Relaxed structures from a DFT study of interstitial Pt in Al2O3 (R-3c)

They can include metastable forms and reference structures, such as a clean host or a free molecule. Learned potentials proposed many of the starting structures, and made any amorphous part.

A periodic cell (Al32O48Pt, charge +3, net moment 1 μB), relaxed in HSE06:
81
Lattice="-4.7595 -8.2436 0 -9.5189 0 0 -4.7595 -2.7479 -8.6638" pbc="T T T"
Al -9.52 -8.271 -8.436
Al -11.907 -4.117 -8.435
Al -7.114 -4.11 -8.444
Al -14.268 -8.236 -8.223
O -8.735 -6.763 -7.68
O -8.804 -4.182 -7.67
O -8.593 -9.618 -7.571
O -11.149 -8.343 -7.556
O -10.974 -5.529 -7.65
O -6.2 -5.484 -7.59
O -13.53 -4.238 -7.577
O -11.168 -2.659 -7.555
O -6.413 -2.636 -7.578
O -13.327 -9.607 -7.54
O -15.928 -8.383 -7.543
O -13.543 -6.738 -7.54
Al -11.91 -6.869 -6.752
Al -7.096 -6.883 -6.782
Al -4.752 -2.753 -6.759
Al -9.504 -2.715 -6.769
Al -9.462 -5.498 -6.666
Al -11.889 -9.626 -6.251
Al -14.253 -5.49 -6.257
Al -16.667 -9.618 -6.249
O -7.752 -5.533 -5.562
O -10.353 -6.911 -5.454
O -10.261 -9.763 -5.411
O -15.003 -9.743 -5.416
O -12.603 -8.129 -5.4
O -7.862 -8.099 -5.406
O -15.174 -6.879 -5.423
O -12.583 -5.627 -5.384
O -10.318 -4.048 -5.43
O -5.432 -4.008 -5.422
O -8.092 -2.772 -5.404
O -12.834 -2.717 -5.403
Al -9.494 -8.364 -4.586
Al -14.269 -8.249 -4.579
Al -12.018 -4.08 -4.555
Al -7.035 -4.066 -4.624
Pt -9.519 -5.497 -4.331
Al -7.019 -6.914 -4.108
Al -4.769 -2.745 -4.084
Al -9.543 -2.631 -4.077
Al -12.003 -6.929 -4.039
O -6.203 -8.278 -3.26
O -10.945 -8.223 -3.259
O -6.455 -5.368 -3.279
O -11.175 -2.896 -3.257
O -6.434 -2.866 -3.263
O -8.776 -1.231 -3.252
O -13.605 -6.986 -3.241
O -8.719 -6.947 -3.233
O -8.684 -4.084 -3.209
O -3.864 -4.115 -3.24
O -4.034 -1.252 -3.247
O -11.285 -5.462 -3.101
Al -4.784 -5.505 -2.406
Al -7.148 -1.369 -2.412
Al -2.37 -1.377 -2.413
Al -9.575 -5.497 -1.997
Al -9.534 -8.279 -1.894
Al -14.285 -8.241 -1.904
Al -11.941 -4.112 -1.881
Al -7.128 -4.125 -1.911
O -12.624 -8.359 -1.085
O -7.869 -8.335 -1.109
O -5.507 -6.757 -1.086
O -12.837 -5.51 -1.073
O -5.494 -4.257 -1.123
O -7.888 -2.651 -1.107
O -3.109 -2.612 -1.12
O -10.444 -1.377 -1.092
O -5.711 -1.387 -1.123
O -10.233 -6.812 -0.993
O -8.063 -5.466 -1.014
O -10.302 -4.232 -0.983
Al -4.769 -2.759 -0.44
Al -11.923 -6.885 -0.219
Al -7.13 -6.878 -0.228
Al -9.517 -2.723 -0.227

A periodic cell (Al32O48Pt, charge +2, net moment 2 μB), relaxed in HSE06:
81
Lattice="-4.7595 -8.2436 0 -9.5189 0 0 -4.7595 -2.7479 -8.6638" pbc="T T T"
Al -14.29 -8.246 -8.431
Al -11.886 -4.099 -8.432
Al -7.161 -4.09 -8.432
Al -9.525 -8.225 -8.234
O -13.52 -6.737 -7.655
O -6.242 -5.512 -7.657
O -13.576 -4.183 -7.655
O -13.369 -9.592 -7.566
O -15.934 -8.35 -7.578
O -10.973 -5.47 -7.579
O -8.787 -4.214 -7.567
O -11.181 -2.627 -7.567
O -6.43 -2.612 -7.578
O -8.59 -9.604 -7.538
O -11.186 -8.346 -7.537
O -8.8 -6.725 -7.538
Al -11.881 -6.852 -6.751
Al -7.159 -6.874 -6.752
Al -4.778 -2.708 -6.751
Al -9.526 -2.731 -6.743
Al -14.288 -5.476 -6.628
Al -16.668 -9.616 -6.244
Al -11.918 -9.59 -6.244
Al -9.511 -5.473 -6.244
O -15.2 -6.978 -5.515
O -12.526 -5.523 -5.512
O -5.609 -3.939 -5.517
O -15.033 -9.749 -5.407
O -10.258 -9.7 -5.405
O -12.639 -8.08 -5.394
O -7.884 -8.126 -5.406
O -10.434 -6.855 -5.405
O -7.842 -5.606 -5.395
O -10.214 -3.993 -5.406
O -12.856 -2.751 -5.395
O -8.089 -2.696 -5.406
Al -14.279 -8.328 -4.58
Al -9.526 -8.226 -4.569
Al -7.237 -4.061 -4.578
Al -11.822 -4.047 -4.577
Pt -4.766 -5.479 -4.324
Al -11.814 -6.896 -4.071
Al -7.23 -6.909 -4.072
Al -9.525 -2.731 -4.081
Al -4.772 -2.629 -4.071
O -6.195 -8.205 -3.256
O -11.208 -5.351 -3.255
O -6.412 -2.876 -3.256
O -10.962 -8.261 -3.244
O -8.837 -6.964 -3.244
O -8.617 -4.102 -3.245
O -11.166 -2.83 -3.244
O -8.793 -1.257 -3.245
O -4.017 -1.208 -3.244
O -13.441 -7.02 -3.132
O -6.525 -5.434 -3.137
O -3.849 -3.977 -3.138
Al -9.54 -5.484 -2.406
Al -7.133 -1.367 -2.406
Al -2.383 -1.341 -2.406
Al -4.765 -5.481 -2.022
Al -14.273 -8.249 -1.899
Al -9.525 -8.226 -1.907
Al -11.892 -4.083 -1.898
Al -7.17 -4.104 -1.899
O -12.621 -8.345 -1.072
O -7.87 -8.33 -1.084
O -10.265 -6.743 -1.084
O -8.078 -5.486 -1.071
O -10.251 -4.231 -1.112
O -7.865 -2.61 -1.113
O -3.118 -2.607 -1.073
O -10.461 -1.353 -1.113
O -5.682 -1.365 -1.084
O -5.475 -6.774 -0.996
O -12.81 -5.445 -0.994
O -5.532 -4.22 -0.995
Al -9.526 -2.731 -0.415
Al -11.89 -6.867 -0.219
Al -7.165 -6.858 -0.219
Al -4.761 -2.711 -0.219

A periodic cell (Al32O48Pt, charge +1, net moment 1 μB), relaxed in HSE06:
81
Lattice="-4.7595 -8.2436 0 -9.5189 0 0 -4.7595 -2.7479 -8.6638" pbc="T T T"
Al -14.303 -8.24 -8.424
Al -11.894 -4.121 -8.428
Al -7.165 -4.103 -8.416
Al -9.552 -8.221 -8.252
O -6.255 -5.561 -7.685
O -13.572 -4.22 -7.651
O -13.392 -9.586 -7.57
O -15.941 -8.347 -7.555
O -13.553 -6.74 -7.611
O -10.99 -5.487 -7.578
O -8.807 -4.215 -7.567
O -11.19 -2.631 -7.563
O -6.467 -2.569 -7.628
O -8.605 -9.601 -7.547
O -11.207 -8.326 -7.539
O -8.816 -6.732 -7.547
Al -4.81 -2.726 -6.788
Al -7.172 -6.863 -6.738
Al -11.922 -6.843 -6.72
Al -9.542 -2.718 -6.739
Al -14.342 -5.474 -6.523
Al -11.934 -9.578 -6.256
Al -9.544 -5.464 -6.252
Al -16.682 -9.604 -6.237
O -5.761 -3.954 -5.807
O -15.043 -9.71 -5.4
O -10.273 -9.689 -5.407
O -12.657 -8.086 -5.396
O -7.898 -8.111 -5.407
O -15.208 -6.864 -5.415
O -10.474 -6.833 -5.402
O -7.891 -5.605 -5.413
O -12.61 -5.527 -5.432
O -10.25 -3.979 -5.413
O -12.883 -2.734 -5.422
O -8.116 -2.682 -5.424
Al -7.233 -4.053 -4.655
Al -9.556 -8.189 -4.57
Al -11.854 -4.025 -4.554
Al -14.285 -8.268 -4.532
Pt -4.869 -5.135 -4.152
Al -7.224 -6.904 -4.073
Al -9.525 -2.725 -4.087
Al -4.753 -2.571 -4.068
Al -11.89 -6.875 -4.048
O -8.62 -4.101 -3.27
O -6.409 -2.87 -3.289
O -10.975 -8.254 -3.243
O -6.215 -8.225 -3.24
O -8.853 -6.952 -3.25
O -11.216 -5.349 -3.239
O -3.709 -3.807 -3.17
O -11.122 -2.803 -3.232
O -8.789 -1.303 -3.231
O -4.018 -1.165 -3.249
O -13.445 -7.161 -3.094
O -6.609 -5.476 -3.107
Al -9.54 -5.471 -2.414
Al -7.134 -1.383 -2.409
Al -2.388 -1.346 -2.397
Al -4.699 -5.71 -2.041
Al -14.258 -8.335 -1.89
Al -9.536 -8.222 -1.913
Al -11.887 -4.079 -1.891
Al -7.147 -4.138 -1.923
O -7.888 -8.339 -1.09
O -10.271 -6.752 -1.074
O -8.092 -5.488 -1.059
O -10.246 -4.24 -1.105
O -7.853 -2.651 -1.108
O -3.117 -2.605 -1.059
O -10.464 -1.384 -1.084
O -5.679 -1.389 -1.094
O -12.612 -8.387 -1.04
O -5.478 -6.852 -0.968
O -12.786 -5.477 -1.003
O -5.484 -4.29 -1.044
Al -9.516 -2.755 -0.35
Al -11.889 -6.888 -0.204
Al -7.188 -6.868 -0.229
Al -4.765 -2.747 -0.239

A periodic cell (Al32O48Pt), relaxed in HSE06:
81
Lattice="-4.7595 -8.2436 0 -9.5189 0 0 -4.7595 -2.7479 -8.6638" pbc="T T T"
Al -14.274 -8.241 -8.434
Al -11.877 -4.125 -8.426
Al -7.115 -4.096 -8.403
Al -9.51 -8.237 -8.323
O -6.215 -5.593 -7.694
O -6.437 -2.532 -7.659
O -13.375 -9.584 -7.582
O -15.925 -8.379 -7.586
O -11.169 -8.315 -7.556
O -13.51 -6.761 -7.62
O -8.793 -6.749 -7.569
O -10.962 -5.487 -7.575
O -13.524 -4.234 -7.634
O -11.188 -2.641 -7.555
O -8.574 -9.603 -7.526
O -8.765 -4.208 -7.548
Al -7.148 -6.906 -6.752
Al -9.544 -2.708 -6.751
Al -4.765 -2.715 -6.783
Al -11.891 -6.854 -6.72
Al -14.263 -5.555 -6.472
Al -11.893 -9.565 -6.286
Al -9.571 -5.499 -6.272
Al -16.685 -9.63 -6.213
O -5.791 -3.926 -5.987
O -15.22 -7.018 -5.518
O -8.144 -2.622 -5.45
O -15.049 -9.737 -5.394
O -10.265 -9.719 -5.384
O -7.9 -8.152 -5.392
O -12.634 -8.114 -5.402
O -10.455 -6.871 -5.413
O -7.956 -5.67 -5.448
O -12.596 -5.6 -5.434
O -10.246 -3.997 -5.404
O -12.881 -2.773 -5.369
Al -7.415 -4.064 -4.84
Al -14.279 -8.26 -4.573
Al -9.545 -8.224 -4.561
Al -11.892 -4.109 -4.534
Pt -5.426 -4.9 -4.34
Al -11.89 -6.854 -4.078
Al -7.171 -6.914 -4.06
Al -9.549 -2.699 -4.073
Al -4.762 -2.638 -3.946
O -8.556 -4.116 -3.311
O -6.193 -8.254 -3.244
O -10.968 -8.216 -3.23
O -13.506 -6.982 -3.188
O -8.808 -6.968 -3.247
O -11.138 -5.374 -3.25
O -11.126 -2.819 -3.215
O -8.788 -1.241 -3.237
O -4.006 -1.2 -3.207
O -3.68 -4.029 -3.093
O -6.408 -2.746 -3.141
O -6.447 -5.695 -2.814
Al -9.495 -5.481 -2.415
Al -7.142 -1.32 -2.374
Al -2.359 -1.349 -2.375
Al -4.649 -5.548 -2.163
Al -14.259 -8.239 -1.909
Al -9.509 -8.216 -1.902
Al -11.843 -4.087 -1.874
Al -7.096 -4.103 -1.949
O -12.605 -8.346 -1.064
O -7.85 -8.321 -1.094
O -10.241 -6.748 -1.073
O -8.078 -5.462 -1.056
O -10.203 -4.227 -1.117
O -7.852 -2.628 -1.09
O -3.083 -2.591 -1.05
O -10.425 -1.352 -1.079
O -12.752 -5.476 -1.002
O -5.449 -4.228 -1.036
O -5.652 -1.337 -1.032
O -5.377 -6.793 -0.943
Al -7.129 -6.836 -0.264
Al -9.496 -2.737 -0.321
Al -11.866 -6.874 -0.202
Al -4.73 -2.729 -0.231

A periodic cell (Al32O48Pt, charge -1, net moment 1 μB), relaxed in HSE06:
81
Lattice="-4.7595 -8.2436 0 -9.5189 0 0 -4.7595 -2.7479 -8.6638" pbc="T T T"
Al -14.282 -8.25 -8.429
Al -9.508 -8.241 -8.359
Al -11.879 -4.127 -8.413
Al -7.047 -4.096 -8.245
O -11.183 -10.667 -7.734
O -6.184 -5.695 -7.728
O -13.391 -9.583 -7.574
O -15.934 -8.39 -7.579
O -11.163 -8.289 -7.574
O -13.486 -6.777 -7.618
O -8.785 -6.753 -7.566
O -10.944 -5.479 -7.572
O -13.538 -4.243 -7.609
O -11.181 -2.646 -7.557
O -8.594 -9.623 -7.535
O -8.754 -4.206 -7.52
Al -11.86 -6.859 -6.72
Al -7.149 -6.92 -6.727
Al -9.545 -2.705 -6.729
Al -4.816 -2.75 -6.73
Al -14.247 -5.583 -6.486
Al -11.902 -9.571 -6.309
Al -16.687 -9.632 -6.223
Al -9.552 -5.5 -6.249
O -6.117 -3.922 -6.206
O -15.221 -7.016 -5.481
O -15.054 -9.727 -5.388
O -10.267 -9.74 -5.387
O -7.894 -8.157 -5.39
O -12.625 -8.127 -5.406
O -10.421 -6.896 -5.413
O -7.942 -5.678 -5.411
O -12.508 -5.635 -5.439
O -10.248 -3.997 -5.394
O -12.839 -2.745 -5.385
O -8.161 -2.611 -5.42
Al -7.345 -4.05 -4.825
Al -14.271 -8.263 -4.553
Al -9.53 -8.241 -4.556
Pt -5.267 -4.851 -4.45
Al -11.904 -4.103 -4.528
Al -11.876 -6.862 -4.086
Al -9.547 -2.7 -4.068
Al -7.167 -6.892 -4.039
Al -4.752 -2.654 -3.939
O -8.572 -4.103 -3.309
O -6.196 -8.253 -3.222
O -10.97 -8.232 -3.231
O -13.487 -7.021 -3.192
O -8.828 -6.978 -3.247
O -11.141 -5.377 -3.246
O -11.106 -2.802 -3.188
O -8.789 -1.249 -3.22
O -4.009 -1.205 -3.203
O -6.42 -2.76 -3.14
O -3.643 -3.958 -3.048
O -6.557 -5.651 -2.856
Al -9.497 -5.479 -2.426
Al -7.144 -1.328 -2.369
Al -4.694 -5.531 -2.253
Al -2.364 -1.344 -2.321
Al -7.105 -4.109 -1.963
Al -14.261 -8.236 -1.905
Al -9.511 -8.215 -1.901
Al -11.843 -4.08 -1.847
O -12.608 -8.356 -1.054
O -7.865 -8.305 -1.101
O -10.257 -6.752 -1.071
O -10.199 -4.241 -1.121
O -7.851 -2.632 -1.076
O -5.387 -6.762 -1.004
O -12.771 -5.482 -1.019
O -8.105 -5.451 -1.047
O -5.453 -4.216 -1.05
O -3.062 -2.577 -1.009
O -10.417 -1.34 -1.036
O -5.652 -1.341 -1.03
Al -7.134 -6.816 -0.319
Al -9.497 -2.753 -0.329
Al -11.885 -6.877 -0.203
Al -4.713 -2.723 -0.223

A periodic cell (Al32O48Pt, charge -2), relaxed in HSE06:
81
Lattice="-4.7595 -8.2436 0 -9.5189 0 0 -4.7595 -2.7479 -8.6638" pbc="T T T"
Al -14.285 -8.239 -8.417
Al -11.885 -4.127 -8.403
Al -9.517 -8.241 -8.344
Al -7.013 -4.077 -8.175
O -11.188 -10.562 -7.777
O -6.204 -5.791 -7.782
O -13.419 -9.571 -7.56
O -15.938 -8.414 -7.57
O -11.176 -8.234 -7.576
O -13.509 -6.756 -7.586
O -8.796 -6.758 -7.57
O -10.953 -5.472 -7.565
O -13.543 -4.233 -7.603
O -8.6 -9.626 -7.522
O -8.771 -4.201 -7.529
O -11.189 -2.652 -7.548
Al -7.164 -6.95 -6.729
Al -11.893 -6.833 -6.707
Al -4.854 -2.763 -6.718
Al -9.548 -2.705 -6.724
Al -14.338 -5.52 -6.478
O -6.243 -3.982 -6.472
Al -11.917 -9.542 -6.352
Al -9.573 -5.511 -6.255
Al -16.688 -9.648 -6.213
O -15.243 -7.044 -5.472
O -10.289 -9.763 -5.403
O -15.044 -9.74 -5.38
O -7.904 -8.178 -5.39
O -12.631 -8.124 -5.401
O -10.417 -6.915 -5.411
O -7.97 -5.715 -5.438
O -12.477 -5.631 -5.41
O -10.237 -4.002 -5.39
O -12.819 -2.741 -5.372
O -8.139 -2.614 -5.431
Al -7.289 -4.097 -4.99
Al -14.272 -8.27 -4.554
Al -9.532 -8.269 -4.555
Al -11.9 -4.101 -4.512
Pt -5.282 -4.877 -4.398
Al -11.862 -6.852 -4.086
Al -9.506 -2.72 -4.064
Al -7.159 -6.882 -4.03
Al -4.763 -2.701 -3.933
O -8.829 -6.982 -3.252
O -8.54 -4.113 -3.317
O -6.187 -8.263 -3.218
O -10.971 -8.228 -3.226
O -13.481 -7.008 -3.194
O -11.115 -5.382 -3.24
O -11.073 -2.794 -3.177
O -8.777 -1.246 -3.212
O -4.014 -1.219 -3.208
O -6.376 -2.717 -3.06
O -3.595 -3.969 -3.025
O -6.577 -5.713 -2.768
Al -9.477 -5.473 -2.426
Al -7.138 -1.314 -2.349
Al -2.366 -1.347 -2.309
Al -4.673 -5.509 -2.24
Al -7.095 -4.094 -2.004
Al -14.258 -8.234 -1.904
Al -9.511 -8.211 -1.904
Al -11.821 -4.067 -1.827
O -12.607 -8.349 -1.05
O -7.863 -8.278 -1.131
O -10.259 -6.753 -1.066
O -10.18 -4.243 -1.132
O -7.856 -2.625 -1.062
O -5.344 -6.751 -1.003
O -12.752 -5.474 -1.007
O -8.121 -5.427 -1.026
O -5.442 -4.211 -1.05
O -3.064 -2.563 -1.011
O -10.411 -1.333 -1.014
O -5.649 -1.316 -1.002
Al -7.116 -6.786 -0.39
Al -9.496 -2.766 -0.314
Al -11.885 -6.876 -0.192
Al -4.706 -2.712 -0.225

A periodic cell (Al32O48Pt, charge +2), relaxed in HSE06:
81
Lattice="-4.7595 -8.2436 0 -9.5189 0 0 -4.7595 -2.7479 -8.6638" pbc="T T T"
Al -14.304 -8.221 -8.418
Al -11.885 -4.101 -8.416
Al -7.187 -4.085 -8.438
Al -9.568 -8.21 -8.242
O -6.289 -5.518 -7.665
O -13.591 -4.159 -7.678
O -13.395 -9.566 -7.568
O -13.576 -6.695 -7.608
O -8.813 -4.211 -7.57
O -11.185 -2.612 -7.552
O -6.474 -2.563 -7.634
O -8.596 -9.571 -7.546
O -15.932 -8.322 -7.543
O -11.226 -8.309 -7.534
O -8.835 -6.72 -7.536
O -11.013 -5.473 -7.549
Al -7.194 -6.855 -6.75
Al -4.818 -2.659 -6.804
Al -11.941 -6.838 -6.712
Al -9.538 -2.711 -6.74
Al -14.376 -5.349 -6.611
Al -11.943 -9.561 -6.255
Al -16.673 -9.6 -6.234
Al -9.544 -5.465 -6.241
O -5.707 -3.821 -5.702
O -15.047 -9.725 -5.381
O -10.276 -9.643 -5.428
O -12.665 -8.065 -5.362
O -7.886 -8.102 -5.408
O -15.186 -6.894 -5.378
O -10.487 -6.822 -5.376
O -7.859 -5.599 -5.405
O -12.65 -5.49 -5.434
O -10.244 -3.986 -5.403
O -12.873 -2.73 -5.416
O -8.123 -2.671 -5.424
Al -7.223 -4.03 -4.666
Al -9.543 -8.199 -4.569
Al -11.849 -4.023 -4.571
Al -14.271 -8.33 -4.494
Pt -4.78 -5.45 -4.307
Al -7.226 -6.927 -4.07
Al -9.532 -2.753 -4.078
Al -4.795 -2.613 -4.142
Al -11.855 -6.92 -3.99
O -8.588 -4.133 -3.273
O -3.875 -4.025 -3.255
O -6.407 -2.892 -3.292
O -4.026 -1.221 -3.264
O -10.953 -8.282 -3.225
O -6.205 -8.226 -3.23
O -8.833 -6.965 -3.243
O -6.43 -5.468 -3.185
O -11.218 -5.356 -3.238
O -11.184 -2.849 -3.237
O -8.798 -1.323 -3.215
O -13.382 -7.165 -2.976
Al -9.533 -5.487 -2.406
Al -7.131 -1.395 -2.394
Al -2.402 -1.355 -2.41
Al -4.709 -5.631 -2.028
Al -9.538 -8.242 -1.906
Al -11.887 -4.101 -1.896
Al -7.134 -4.122 -1.935
Al -14.256 -8.31 -1.843
O -7.891 -8.345 -1.093
O -10.264 -6.746 -1.074
O -8.065 -5.485 -1.094
O -10.242 -4.238 -1.11
O -7.848 -2.65 -1.113
O -3.143 -2.632 -1.099
O -10.479 -1.389 -1.097
O -5.681 -1.393 -1.081
O -12.602 -8.394 -1.014
O -5.483 -6.813 -0.964
O -12.788 -5.451 -0.99
O -5.497 -4.269 -1.035
Al -9.507 -2.75 -0.401
Al -11.889 -6.875 -0.205
Al -7.193 -6.859 -0.23
Al -4.772 -2.739 -0.229

A periodic cell (Al32O48Pt, charge +4), relaxed in DD-RSH-CAM:
81
Lattice="-4.7595 -8.2436 0 -9.5189 0 0 -4.7595 -2.7479 -8.6638" pbc="T T T"
Al -9.515 -8.269 -8.437
Al -11.921 -4.113 -8.438
Al -7.121 -4.109 -8.436
Al -14.278 -8.246 -8.201
O -8.744 -6.757 -7.666
O -11.002 -5.54 -7.668
O -8.815 -4.197 -7.663
O -8.587 -9.615 -7.58
O -11.147 -8.338 -7.55
O -6.243 -5.487 -7.551
O -13.55 -4.245 -7.58
O -11.165 -2.664 -7.552
O -6.42 -2.63 -7.579
O -13.323 -9.605 -7.537
O -15.933 -8.392 -7.537
O -13.581 -6.738 -7.538
Al -11.948 -6.873 -6.78
Al -7.116 -6.912 -6.779
Al -9.496 -2.711 -6.777
Al -4.758 -2.75 -6.768
Al -9.526 -5.5 -6.7
Al -16.669 -9.624 -6.256
Al -11.889 -9.627 -6.255
Al -14.277 -5.486 -6.257
O -15.006 -9.753 -5.412
O -10.262 -9.77 -5.413
O -12.61 -8.125 -5.413
O -7.865 -8.092 -5.396
O -15.217 -6.862 -5.412
O -10.328 -6.883 -5.438
O -12.591 -5.636 -5.396
O -7.903 -5.514 -5.427
O -10.315 -4.103 -5.436
O -5.447 -4.008 -5.413
O -8.1 -2.771 -5.393
O -12.844 -2.718 -5.414
Al -9.493 -8.385 -4.592
Al -14.279 -8.246 -4.578
Al -12.031 -4.076 -4.591
Al -7.028 -4.033 -4.59
Pt -9.515 -5.494 -4.33
Al -12.009 -6.962 -4.072
Al -7.005 -6.917 -4.073
Al -4.758 -2.749 -4.085
Al -9.542 -2.609 -4.07
O -10.937 -8.224 -3.27
O -6.445 -5.358 -3.266
O -3.819 -4.133 -3.251
O -11.172 -2.903 -3.268
O -6.426 -2.869 -3.251
O -4.031 -1.242 -3.25
O -6.192 -8.276 -3.25
O -13.59 -6.986 -3.249
O -8.722 -6.895 -3.23
O -11.13 -5.483 -3.234
O -8.707 -4.11 -3.225
O -8.774 -1.224 -3.25
Al -4.76 -5.509 -2.406
Al -7.148 -1.368 -2.408
Al -2.368 -1.37 -2.407
Al -9.516 -5.494 -1.963
Al -9.541 -8.285 -1.885
Al -14.279 -8.244 -1.895
Al -11.922 -4.083 -1.885
Al -7.091 -4.123 -1.883
O -12.618 -8.365 -1.084
O -7.873 -8.331 -1.111
O -5.487 -6.75 -1.083
O -12.794 -5.507 -1.112
O -5.457 -4.257 -1.125
O -7.89 -2.657 -1.113
O -3.105 -2.602 -1.126
O -10.451 -1.379 -1.083
O -5.714 -1.389 -1.126
O -10.223 -6.799 -1
O -8.038 -5.456 -0.996
O -10.295 -4.237 -0.997
Al -4.759 -2.749 -0.462
Al -11.917 -6.886 -0.226
Al -7.117 -6.881 -0.225
Al -9.522 -2.726 -0.226

A periodic cell (Al32O48Pt, charge +3, net moment 1 μB), relaxed in DD-RSH-CAM:
81
Lattice="-4.7595 -8.2436 0 -9.5189 0 0 -4.7595 -2.7479 -8.6638" pbc="T T T"
Al -9.519 -8.271 -8.437
Al -11.907 -4.116 -8.434
Al -7.115 -4.11 -8.444
Al -14.268 -8.235 -8.221
O -8.74 -6.759 -7.676
O -8.804 -4.188 -7.665
O -8.589 -9.618 -7.573
O -11.151 -8.343 -7.557
O -10.969 -5.527 -7.647
O -6.198 -5.487 -7.591
O -13.532 -4.24 -7.578
O -11.166 -2.656 -7.556
O -6.414 -2.632 -7.58
O -13.325 -9.605 -7.539
O -15.927 -8.382 -7.54
O -13.546 -6.738 -7.537
Al -11.911 -6.869 -6.75
Al -7.096 -6.882 -6.779
Al -4.752 -2.753 -6.759
Al -9.501 -2.714 -6.768
Al -9.463 -5.498 -6.668
Al -16.665 -9.619 -6.251
Al -11.889 -9.623 -6.253
Al -14.254 -5.491 -6.258
O -7.755 -5.538 -5.557
O -10.259 -9.764 -5.413
O -15 -9.746 -5.414
O -12.602 -8.125 -5.397
O -7.861 -8.101 -5.404
O -15.177 -6.88 -5.42
O -10.353 -6.906 -5.449
O -12.584 -5.628 -5.383
O -10.314 -4.05 -5.425
O -5.433 -4.006 -5.425
O -8.092 -2.771 -5.404
O -12.836 -2.718 -5.405
Al -9.495 -8.365 -4.586
Al -14.269 -8.249 -4.575
Al -12.019 -4.078 -4.556
Al -7.032 -4.067 -4.627
Pt -9.518 -5.497 -4.332
Al -7.018 -6.917 -4.107
Al -4.769 -2.745 -4.088
Al -9.542 -2.63 -4.077
Al -12.005 -6.928 -4.037
O -6.201 -8.277 -3.258
O -10.946 -8.223 -3.259
O -6.454 -5.367 -3.281
O -11.176 -2.894 -3.259
O -6.435 -2.87 -3.266
O -8.778 -1.23 -3.25
O -13.605 -6.989 -3.238
O -8.723 -6.945 -3.238
O -8.684 -4.088 -3.214
O -3.861 -4.115 -3.243
O -4.037 -1.249 -3.249
O -11.282 -5.457 -3.106
Al -4.783 -5.504 -2.405
Al -7.149 -1.371 -2.41
Al -2.372 -1.376 -2.412
Al -9.574 -5.496 -1.996
Al -9.536 -8.28 -1.895
Al -14.285 -8.242 -1.904
Al -11.941 -4.112 -1.885
Al -7.126 -4.126 -1.913
O -12.623 -8.363 -1.083
O -7.871 -8.339 -1.107
O -5.505 -6.754 -1.085
O -12.839 -5.508 -1.072
O -5.492 -4.257 -1.126
O -7.886 -2.652 -1.106
O -3.11 -2.612 -1.123
O -10.448 -1.376 -1.091
O -5.712 -1.39 -1.124
O -10.234 -6.807 -0.998
O -8.068 -5.468 -1.016
O -10.297 -4.236 -0.987
Al -4.769 -2.759 -0.442
Al -11.922 -6.884 -0.219
Al -7.13 -6.878 -0.229
Al -9.518 -2.724 -0.226

A periodic cell (Al32O48Pt, charge +2, net moment 2 μB), relaxed in DD-RSH-CAM:
81
Lattice="-4.7595 -8.2436 0 -9.5189 0 0 -4.7595 -2.7479 -8.6638" pbc="T T T"
Al -14.289 -8.245 -8.432
Al -11.886 -4.098 -8.433
Al -7.16 -4.09 -8.433
Al -9.525 -8.225 -8.228
O -13.525 -6.733 -7.653
O -6.237 -5.509 -7.654
O -13.576 -4.188 -7.652
O -13.365 -9.592 -7.568
O -15.936 -8.35 -7.579
O -10.971 -5.472 -7.579
O -8.788 -4.217 -7.568
O -11.183 -2.623 -7.568
O -6.429 -2.609 -7.579
O -8.59 -9.603 -7.534
O -11.186 -8.346 -7.533
O -8.801 -6.726 -7.534
Al -11.882 -6.851 -6.747
Al -7.157 -6.873 -6.747
Al -9.526 -2.731 -6.745
Al -4.778 -2.71 -6.747
Al -14.288 -5.476 -6.633
Al -16.668 -9.614 -6.245
Al -11.917 -9.59 -6.245
Al -9.512 -5.474 -6.245
O -15.203 -6.971 -5.508
O -12.531 -5.529 -5.505
O -5.602 -3.941 -5.511
O -15.032 -9.751 -5.409
O -10.256 -9.703 -5.402
O -12.638 -8.082 -5.392
O -7.884 -8.123 -5.402
O -10.437 -6.856 -5.401
O -7.844 -5.606 -5.393
O -10.214 -3.991 -5.409
O -12.855 -2.75 -5.392
O -8.091 -2.697 -5.409
Al -14.282 -8.331 -4.583
Al -9.526 -8.227 -4.566
Al -7.237 -4.057 -4.581
Al -11.818 -4.049 -4.58
Pt -4.766 -5.479 -4.324
Al -11.813 -6.899 -4.068
Al -7.234 -6.907 -4.069
Al -9.525 -2.73 -4.084
Al -4.769 -2.626 -4.068
O -6.196 -8.206 -3.259
O -11.206 -5.351 -3.257
O -6.412 -2.874 -3.258
O -10.96 -8.26 -3.242
O -8.837 -6.966 -3.241
O -8.613 -4.1 -3.249
O -11.167 -2.833 -3.248
O -8.795 -1.254 -3.249
O -4.019 -1.206 -3.242
O -13.448 -7.017 -3.139
O -6.52 -5.428 -3.145
O -3.846 -3.985 -3.145
Al -9.539 -5.483 -2.405
Al -7.134 -1.367 -2.406
Al -2.383 -1.342 -2.406
Al -4.765 -5.481 -2.017
Al -14.272 -8.247 -1.904
Al -9.526 -8.226 -1.906
Al -11.894 -4.084 -1.903
Al -7.169 -4.105 -1.903
O -12.622 -8.347 -1.071
O -7.868 -8.334 -1.082
O -10.263 -6.74 -1.082
O -8.08 -5.484 -1.071
O -10.25 -4.231 -1.116
O -7.866 -2.611 -1.117
O -3.115 -2.607 -1.072
O -10.461 -1.354 -1.116
O -5.686 -1.365 -1.082
O -5.475 -6.768 -0.998
O -12.816 -5.447 -0.996
O -5.527 -4.224 -0.998
Al -9.526 -2.732 -0.421
Al -11.891 -6.866 -0.218
Al -7.165 -6.858 -0.218
Al -4.762 -2.711 -0.218
